Relaxed structures: CaCuO2

In CaCuO2, one Cu atom in 8 was replaced by Ru, Pd or Ta. All runs used one cell of 32 atoms, in which the atoms and the lattice relaxed.

Ru substituting for Cu in CaCuO2 (P4/mmm), 1 in 8, spin-polarized, relaxed in r2SCAN:
{"group": "I4/mmm", "cell": {"a": 7.74, "c": 12.661}, "sites": [["Ca", "16m", 0.243, 0.243, 0.1283], ["Cu", "2a", 0, 0, 0], ["Cu", "4c", 0, 0.5, 0], ["Cu", "4d", 0, 0.5, 0.25], ["Cu", "4e", 0, 0, 0.2585], ["O", "8i", 0, 0.2477, 0], ["O", "8j", 0, 0.25, 0.5], ["O", "16n", 0, 0.251, 0.2512], ["Ru", "2b", 0, 0, 0.5]]}

Ru substituting for Cu in CaCuO2 (P4/mmm), 1 in 8, spin-polarized, relaxed in PBEsol:
{"group": "I4/mmm", "cell": {"a": 7.697, "c": 12.585}, "sites": [["Ca", "16m", 0.2425, 0.2425, 0.3721], ["Cu", "2b", 0, 0, 0.5], ["Cu", "4c", 0, 0.5, 0], ["Cu", "4d", 0, 0.5, 0.25], ["Cu", "4e", 0, 0, 0.2385], ["O", "8i", 0, 0.2504, 0], ["O", "8j", 0, 0.2469, 0.5], ["O", "16n", 0, 0.251, 0.2484], ["Ru", "2a", 0, 0, 0]]}

Pd substituting for Cu in CaCuO2 (P4/mmm), 1 in 8, relaxed in r2SCAN:
{"group": "I4/mmm", "cell": {"a": 7.71, "c": 12.651}, "sites": [["Ca", "16m", 0.249, 0.249, 0.1258], ["Cu", "2a", 0, 0, 0], ["Cu", "4c", 0, 0.5, 0], ["Cu", "4d", 0, 0.5, 0.25], ["Cu", "4e", 0, 0, 0.2524], ["O", "8i", 0, 0.2471, 0], ["O", "8j", 0, 0.2594, 0.5], ["O", "16n", 0, 0.2505, 0.2499], ["Pd", "2b", 0, 0, 0.5]]}

Pd substituting for Cu in CaCuO2 (P4/mmm), 1 in 8, relaxed in PBEsol:
{"group": "I4/mmm", "cell": {"a": 7.675, "c": 12.591}, "sites": [["Ca", "16m", 0.2489, 0.2489, 0.3742], ["Cu", "2b", 0, 0, 0.5], ["Cu", "4c", 0, 0.5, 0], ["Cu", "4d", 0, 0.5, 0.25], ["Cu", "4e", 0, 0, 0.2469], ["O", "8i", 0, 0.2588, 0], ["O", "8j", 0, 0.2473, 0.5], ["O", "16n", 0, 0.2505, 0.2502], ["Pd", "2a", 0, 0, 0]]}

Ta substituting for Cu in CaCuO2 (P4/mmm), 1 in 8, relaxed in r2SCAN:
{"group": "I4/mmm", "cell": {"a": 7.783, "c": 12.635}, "sites": [["Ca", "16m", 0.2366, 0.2366, 0.1299], ["Cu", "2a", 0, 0, 0], ["Cu", "4c", 0, 0.5, 0], ["Cu", "4d", 0, 0.5, 0.25], ["Cu", "4e", 0, 0, 0.2746], ["O", "8i", 0, 0.246, 0], ["O", "8j", 0, 0.2482, 0.5], ["O", "16n", 0, 0.2534, 0.2545], ["Ta", "2b", 0, 0, 0.5]]}

Ta substituting for Cu in CaCuO2 (P4/mmm), 1 in 8, relaxed in PBEsol:
{"group": "I4/mmm", "cell": {"a": 7.751, "c": 12.55}, "sites": [["Ca", "16m", 0.2358, 0.2358, 0.1301], ["Cu", "2a", 0, 0, 0], ["Cu", "4c", 0, 0.5, 0], ["Cu", "4d", 0, 0.5, 0.25], ["Cu", "4e", 0, 0, 0.2766], ["O", "8i", 0, 0.2462, 0], ["O", "8j", 0, 0.2489, 0.5], ["O", "16n", 0, 0.2528, 0.2553], ["Ta", "2b", 0, 0, 0.5]]}
